Relaxed structures: CaZnO2

Films of CaZnO2 with (10-10) faces were cut to different thicknesses. Each has the bulk's composition, and bare surfaces. Indices refer to the conventional cell of the ordered crystal (P3121). The in-plane lattice was held at the bulk's, and all atoms relaxed.

The (10-10) surface of CaZnO2 (P3121), 6.3 Å film, relaxed in HSE06:
16
Lattice="5.4743 0 0 0 6.4062 0 0 0 18.3138" pbc="T T F"
O 4.586 3.792 6.695
Ca 0.87 2.538 6.967
Zn 0.057 5.313 7.007
O 5.267 0.69 7.218
O 1.368 4.683 8.417
Zn 3.856 0.983 8.466
O 2.255 1.93 8.623
Ca 3.593 3.979 8.74
Ca 0.855 0.291 9.573
O 4.992 2.341 9.691
Zn 1.119 3.288 9.848
O 4.105 5.994 9.897
O 2.53 3.581 11.096
Ca 3.607 1.733 11.347
Zn 2.794 5.364 11.307
O 1.848 0.478 11.619

The (10-10) surface of CaZnO2 (P3121), 6.3 Å film, relaxed in PBEsol:
16
Lattice="5.4434 0 0 0 6.3618 0 0 0 18.3138" pbc="T T F"
O 4.524 3.754 6.713
Ca 0.902 2.587 7.006
Zn 5.413 5.294 6.998
O 5.285 0.715 7.22
Zn 3.85 0.983 8.438
O 1.344 4.629 8.41
O 2.265 1.922 8.644
Ca 3.588 3.965 8.785
Ca 0.866 0.276 9.529
O 4.987 2.319 9.67
Zn 1.128 3.258 9.876
O 4.066 5.974 9.904
O 2.563 3.526 11.094
Ca 3.623 1.654 11.308
Zn 2.692 5.309 11.316
O 1.802 0.487 11.6

The (10-10) surface of CaZnO2 (P3121), 6.3 Å film, relaxed in r2SCAN:
16
Lattice="5.4661 0 0 0 6.3734 0 0 0 18.3138" pbc="T T F"
O 4.55 3.761 6.695
Ca 0.906 2.57 6.979
Zn 5.456 5.295 6.988
O 5.295 0.703 7.232
O 1.344 4.638 8.403
Zn 3.864 0.988 8.452
O 2.271 1.923 8.642
Ca 3.599 3.973 8.772
Ca 0.865 0.276 9.542
O 5.004 2.326 9.672
Zn 1.13 3.261 9.862
O 4.077 5.984 9.911
O 2.562 3.546 11.081
Ca 3.639 1.679 11.335
Zn 2.723 5.327 11.326
O 1.817 0.488 11.618

The (10-10) surface of CaZnO2 (P3121), 6.3 Å film, relaxed in r2SCAN+D3(BJ):
16
Lattice="5.4487 0 0 0 6.3383 0 0 0 18.3138" pbc="T T F"
O 4.528 3.733 6.692
Ca 0.919 2.563 6.964
Zn 5.431 5.267 6.983
O 5.278 0.707 7.229
O 1.339 4.613 8.394
Zn 3.853 0.984 8.455
O 2.259 1.913 8.635
Ca 3.59 3.953 8.775
Ca 0.866 0.273 9.539
O 4.983 2.313 9.679
Zn 1.128 3.242 9.859
O 4.063 5.95 9.919
O 2.553 3.518 11.085
Zn 2.707 5.297 11.331
Ca 3.644 1.663 11.35
O 1.804 0.493 11.622

The (10-10) surface of CaZnO2 (P3121), 11.0 Å film, relaxed in HSE06:
28
Lattice="5.4743 0 0 0 6.4062 0 0 0 23.028" pbc="T T F"
O 4.6 3.774 6.629
Ca 0.855 2.495 6.997
Zn 0.035 5.313 6.988
O 5.248 0.672 7.318
O 1.377 4.624 8.331
Ca 3.54 3.947 8.6
Zn 3.878 0.956 8.652
O 2.224 1.897 8.74
Ca 0.953 0.15 9.65
O 4.881 2.374 9.746
Zn 1.023 3.321 9.823
O 4.202 5.795 9.833
O 2.04 3.831 11.332
Ca 3.514 2.135 11.514
Zn 3.323 5.338 11.514
O 2.04 0.44 11.696
Zn 1.023 0.95 13.205
O 4.202 4.882 13.195
O 4.881 1.897 13.282
Ca 0.953 4.12 13.377
O 2.224 2.373 14.288
Ca 3.54 0.324 14.428
Zn 3.878 3.314 14.376
O 1.377 6.053 14.696
O 5.248 3.599 15.71
Ca 0.855 1.776 16.031
Zn 0.035 5.364 16.04
O 4.6 0.496 16.399

The (10-10) surface of CaZnO2 (P3121), 11.0 Å film, relaxed in PBEsol:
28
Lattice="5.4434 0 0 0 6.3618 0 0 0 23.028" pbc="T T F"
O 4.555 3.735 6.661
Ca 0.877 2.509 7.023
Zn 5.422 5.284 7.02
O 5.242 0.689 7.347
O 1.366 4.589 8.344
Ca 3.518 3.914 8.636
Zn 3.854 0.947 8.659
O 2.217 1.89 8.762
Ca 0.955 0.152 9.652
O 4.857 2.348 9.763
Zn 1.004 3.315 9.849
O 4.194 5.751 9.84
O 2.032 3.809 11.343
Ca 3.492 2.121 11.514
Zn 3.324 5.301 11.514
O 2.032 0.432 11.685
Zn 1.004 0.926 13.179
O 4.194 4.852 13.188
O 4.857 1.893 13.265
Ca 0.955 4.089 13.376
O 2.217 2.351 14.266
Ca 3.518 0.328 14.392
Zn 3.854 3.295 14.369
O 1.366 6.014 14.684
O 5.242 3.552 15.681
Ca 0.877 1.732 16.005
Zn 5.422 5.318 16.008
O 4.555 0.506 16.367

The (10-10) surface of CaZnO2 (P3121), 11.0 Å film, relaxed in r2SCAN:
28
Lattice="5.4661 0 0 0 6.3734 0 0 0 23.028" pbc="T T F"
O 4.577 3.739 6.641
Ca 0.885 2.498 6.995
Zn 5.459 5.286 6.999
O 5.257 0.677 7.337
O 1.364 4.592 8.326
Zn 3.873 0.951 8.649
Ca 3.532 3.923 8.624
O 2.228 1.887 8.76
Ca 0.956 0.144 9.659
O 4.881 2.348 9.752
Zn 1.011 3.309 9.829
O 4.199 5.768 9.84
O 2.04 3.823 11.319
Ca 3.507 2.124 11.514
Zn 3.334 5.311 11.514
O 2.04 0.426 11.709
Zn 1.011 0.94 13.199
O 4.199 4.854 13.188
O 4.881 1.901 13.276
Ca 0.956 4.105 13.369
O 2.228 2.362 14.267
Ca 3.532 0.325 14.404
Zn 3.873 3.298 14.379
O 1.364 6.03 14.702
O 5.257 3.572 15.691
Ca 0.885 1.751 16.033
Zn 5.459 5.336 16.029
O 4.577 0.51 16.387

The (10-10) surface of CaZnO2 (P3121), 11.0 Å film, relaxed in r2SCAN+D3(BJ):
28
Lattice="5.4487 0 0 0 6.3383 0 0 0 23.028" pbc="T T F"
O 4.558 3.707 6.645
Ca 0.899 2.483 6.992
Zn 5.438 5.254 6.999
O 5.234 0.678 7.333
O 1.361 4.567 8.325
Ca 3.524 3.897 8.63
Zn 3.86 0.939 8.652
O 2.218 1.872 8.769
Ca 0.953 0.139 9.671
O 4.864 2.326 9.762
Zn 1.005 3.29 9.829
O 4.191 5.729 9.844
O 2.028 3.805 11.317
Ca 3.492 2.113 11.514
Zn 3.328 5.282 11.514
O 2.028 0.421 11.711
Zn 1.005 0.935 13.199
O 4.191 4.835 13.184
O 4.864 1.9 13.266
Ca 0.953 4.087 13.357
O 2.218 2.353 14.259
Ca 3.524 0.329 14.398
Zn 3.86 3.287 14.376
O 1.361 5.997 14.703
O 5.234 3.547 15.695
Ca 0.899 1.743 16.036
Zn 5.438 5.309 16.029
O 4.558 0.519 16.383

The (10-10) surface of CaZnO2 (P3121), 15.7 Å film, relaxed in HSE06:
40
Lattice="5.4743 0 0 0 6.4062 0 0 0 27.7422" pbc="T T F"
O 4.552 3.701 6.672
Ca 0.853 2.447 6.927
Zn 5.437 5.259 7.011
O 5.234 0.636 7.304
O 1.345 4.555 8.302
Zn 3.874 0.936 8.649
O 2.186 1.818 8.688
Ca 3.496 3.869 8.663
Ca 0.958 0.084 9.636
Zn 0.988 3.223 9.757
O 4.213 5.759 9.79
O 4.841 2.293 9.852
O 2.127 3.784 11.162
Zn 3.378 5.316 11.457
Ca 3.513 2.067 11.656
O 1.97 0.324 11.78
Ca 1.068 4.415 13.084
O 4.272 4.671 13.052
Zn 1.12 1.071 13.358
O 4.745 1.617 13.544
O 2.007 2.654 14.198
Zn 3.857 3.199 14.384
O 1.535 6.006 14.69
Ca 3.805 6.262 14.658
O 4.708 3.947 15.963
Ca 0.776 2.204 16.086
Zn 0.641 5.361 16.286
O 4.864 0.486 16.58
O 2.104 1.978 17.89
Zn 3.725 1.048 17.985
O 1.476 4.918 17.952
Ca 3.695 4.187 18.106
Ca 0.759 0.402 19.079
O 4.923 2.453 19.054
Zn 1.137 3.334 19.093
O 4.082 6.122 19.441
O 2.496 3.635 20.438
Zn 2.7 5.418 20.731
Ca 3.59 1.824 20.815
O 1.814 0.57 21.07

The (10-10) surface of CaZnO2 (P3121), 15.7 Å film, relaxed in PBEsol:
40
Lattice="5.4434 0 0 0 6.3618 0 0 0 27.7422" pbc="T T F"
O 4.502 3.655 6.733
Ca 0.874 2.458 6.967
Zn 5.343 5.226 7.068
O 5.226 0.648 7.35
O 1.332 4.513 8.33
Zn 3.851 0.928 8.672
O 2.174 1.802 8.72
Ca 3.47 3.828 8.731
Ca 0.962 0.078 9.651
Zn 0.963 3.205 9.792
O 4.205 5.714 9.811
O 4.813 2.255 9.903
O 2.14 3.754 11.163
Zn 3.385 5.283 11.475
Ca 3.489 2.036 11.69
O 1.948 0.302 11.787
Ca 1.072 4.406 13.062
O 4.261 4.637 13.06
Zn 1.11 1.065 13.351
O 4.712 1.593 13.571
O 1.991 2.648 14.172
Zn 3.831 3.176 14.391
O 1.54 5.966 14.682
Ca 3.794 6.197 14.68
O 4.669 3.94 15.955
Ca 0.767 2.205 16.053
Zn 0.663 5.32 16.267
O 4.861 0.487 16.579
O 2.091 1.986 17.839
Zn 3.685 1.036 17.95
O 1.483 4.889 17.931
Ca 3.683 4.163 18.091
Ca 0.748 0.413 19.011
O 4.896 2.439 19.022
Zn 1.13 3.313 19.07
O 4.054 6.09 19.412
O 2.505 3.593 20.392
Zn 2.622 5.377 20.674
Ca 3.596 1.783 20.775
O 1.78 0.586 21.009

The (10-10) surface of CaZnO2 (P3121), 15.7 Å film, relaxed in r2SCAN:
40
Lattice="5.4661 0 0 0 6.3734 0 0 0 27.7422" pbc="T T F"
O 4.523 3.666 6.698
Ca 0.883 2.456 6.929
Zn 5.376 5.235 7.034
O 5.245 0.644 7.337
O 1.329 4.518 8.298
Zn 3.871 0.936 8.659
O 2.188 1.806 8.706
Ca 3.484 3.842 8.705
Ca 0.965 0.074 9.639
Zn 0.973 3.205 9.765
O 4.213 5.733 9.801
O 4.836 2.264 9.886
O 2.141 3.777 11.135
Zn 3.395 5.297 11.465
Ca 3.506 2.058 11.688
O 1.96 0.304 11.791
O 4.265 4.632 13.049
Ca 1.073 4.42 13.054
Zn 1.114 1.071 13.347
O 4.74 1.597 13.581
O 2.007 2.652 14.161
Zn 3.847 3.178 14.395
O 1.532 5.99 14.694
Ca 3.806 6.202 14.689
O 4.693 3.945 15.951
Ca 0.773 2.191 16.054
Zn 0.662 5.325 16.277
O 4.874 0.472 16.607
O 2.103 1.985 17.856
O 1.48 4.89 17.941
Zn 3.706 1.044 17.977
Ca 3.699 4.175 18.103
Ca 0.751 0.407 19.037
O 4.921 2.443 19.036
Zn 1.138 3.313 19.083
O 4.062 6.104 19.444
O 2.512 3.605 20.405
Zn 2.643 5.387 20.708
Ca 3.616 1.793 20.814
O 1.79 0.583 21.044

The (10-10) surface of CaZnO2 (P3121), 15.7 Å film, relaxed in r2SCAN+D3(BJ):
40
Lattice="5.4487 0 0 0 6.3383 0 0 0 27.7422" pbc="T T F"
O 4.502 3.636 6.712
Ca 0.896 2.445 6.934
Zn 5.35 5.207 7.045
O 5.227 0.647 7.347
O 1.326 4.492 8.303
Zn 3.862 0.927 8.677
O 2.179 1.792 8.721
Ca 3.474 3.815 8.723
Ca 0.968 0.067 9.655
Zn 0.964 3.186 9.771
O 4.211 5.692 9.813
O 4.818 2.244 9.914
O 2.131 3.765 11.135
Zn 3.392 5.274 11.473
Ca 3.492 2.059 11.709
O 1.953 0.304 11.795
Ca 1.068 4.408 13.046
O 4.251 4.597 13.05
Zn 1.105 1.071 13.339
O 4.719 1.579 13.593
O 1.995 2.646 14.149
Zn 3.829 3.155 14.403
O 1.527 5.967 14.692
Ca 3.792 6.156 14.696
O 4.678 3.921 15.947
Ca 0.768 2.167 16.034
Zn 0.667 5.29 16.269
O 4.855 0.46 16.608
O 2.094 1.981 17.829
O 1.487 4.872 17.929
Zn 3.688 1.04 17.971
Ca 3.692 4.158 18.087
Ca 0.75 0.41 19.019
O 4.903 2.433 19.022
Zn 1.137 3.299 19.065
O 4.05 6.071 19.439
O 2.502 3.578 20.395
Zn 2.626 5.357 20.697
Ca 3.621 1.78 20.808
O 1.778 0.59 21.03
